Relaxed structures: Sn3S2Se

A uniaxial stress strained Sn3S2Se along [11-20]. Positive strain is tensile. Indices refer to the conventional cell of the ordered crystal (P-3m1). On the cubic axes of the simpler crystal in which S and Se aren't told apart, [11-20] is of the type <110>. The atoms and the rest of the lattice relaxed, so that the only stress is the imposed one.

Sn3S2Se (P-3m1), -0.5% uniaxial strain along [11-20], relaxed in PBEsol (VASP):
{"group": "C2/m", "cell": {"a": 7.129, "b": 4.091, "c": 10.085, "beta": 90.15}, "sites": [["S", "4i", 0.1666, 0.5, 0.8382], ["Se", "2c", 0, 0, 0.5], ["Sn", "2a", 0, 0, 0], ["Sn", "4i", 0.1668, 0.5, 0.324]]}

Sn3S2Se (P-3m1), -0.5% uniaxial strain along [11-20], relaxed in r2SCAN (VASP):
{"group": "C2/m", "cell": {"a": 7.199, "b": 4.131, "c": 10.175, "beta": 90.14}, "sites": [["S", "4i", 0.1666, 0.5, 0.8379], ["Se", "2c", 0, 0, 0.5], ["Sn", "2a", 0, 0, 0], ["Sn", "4i", 0.1669, 0.5, 0.3245]]}

Sn3S2Se (P-3m1), +0.5% uniaxial strain along [11-20], relaxed in PBEsol (VASP):
{"group": "C2/m", "cell": {"a": 7.114, "b": 4.132, "c": 10.039, "beta": 90.15}, "sites": [["S", "4i", 0.1667, 0.5, 0.1618], ["Se", "2c", 0, 0, 0.5], ["Sn", "2a", 0, 0, 0], ["Sn", "4i", 0.1665, 0.5, 0.676]]}

Sn3S2Se (P-3m1), +0.5% uniaxial strain along [11-20], relaxed in r2SCAN (VASP):
{"group": "C2/m", "cell": {"a": 7.183, "b": 4.172, "c": 10.133, "beta": 90.13}, "sites": [["S", "4i", 0.1667, 0.5, 0.1621], ["Se", "2c", 0, 0, 0.5], ["Sn", "2a", 0, 0, 0], ["Sn", "4i", 0.1664, 0.5, 0.6756]]}

Sn3S2Se (P-3m1), +1% uniaxial strain along [11-20], relaxed in PBEsol (VASP):
{"group": "C2/m", "cell": {"a": 7.107, "b": 4.153, "c": 10.017, "beta": 90.3}, "sites": [["S", "4i", 0.1667, 0.5, 0.1618], ["Se", "2c", 0, 0, 0.5], ["Sn", "2a", 0, 0, 0], ["Sn", "4i", 0.1663, 0.5, 0.6761]]}

Sn3S2Se (P-3m1), +1% uniaxial strain along [11-20], relaxed in r2SCAN (VASP):
{"group": "C2/m", "cell": {"a": 7.175, "b": 4.193, "c": 10.112, "beta": 90.27}, "sites": [["S", "4i", 0.1667, 0.5, 0.1621], ["Se", "2c", 0, 0, 0.5], ["Sn", "2a", 0, 0, 0], ["Sn", "4i", 0.1662, 0.5, 0.6756]]}

Sn3S2Se (P-3m1), +1% uniaxial strain along [11-20], other dimensions held, relaxed in PBEsol (VASP):
{"group": "C2/m", "cell": {"a": 7.122, "b": 4.153, "c": 10.062, "beta": 90.0}, "sites": [["S", "4i", 0.1667, 0.5, 0.8381], ["Se", "2c", 0, 0, 0.5], ["Sn", "2a", 0, 0, 0], ["Sn", "4i", 0.1663, 0.5, 0.324]]}

Sn3S2Se (P-3m1), +1% uniaxial strain along [11-20], other dimensions held, relaxed in r2SCAN (VASP):
{"group": "C2/m", "cell": {"a": 7.191, "b": 4.193, "c": 10.154, "beta": 90.0}, "sites": [["S", "4i", 0.1667, 0.5, 0.8379], ["Se", "2c", 0, 0, 0.5], ["Sn", "2a", 0, 0, 0], ["Sn", "4i", 0.1661, 0.5, 0.3245]]}
